Relaxed structures: HfTiO4

In HfTiO4, a fraction x of the Hf atoms was replaced by Zr. Every composition used one cell of 12 atoms with 2 of these sites, and the atoms and the lattice relaxed.

ZrTiO4 (P4/nbm), unstable to distortion according to a learned potential, relaxed in r2SCAN (VASP):
{"group": "P4/nbm", "origin": 2, "cell": {"a": 5.094, "c": 4.886}, "sites": [["O", "8m", 0.0565, 0.5565, 0.2544], ["Ti", "2c", 0.25, 0.75, 0], ["Zr", "2b", 0.25, 0.25, 0.5]]}
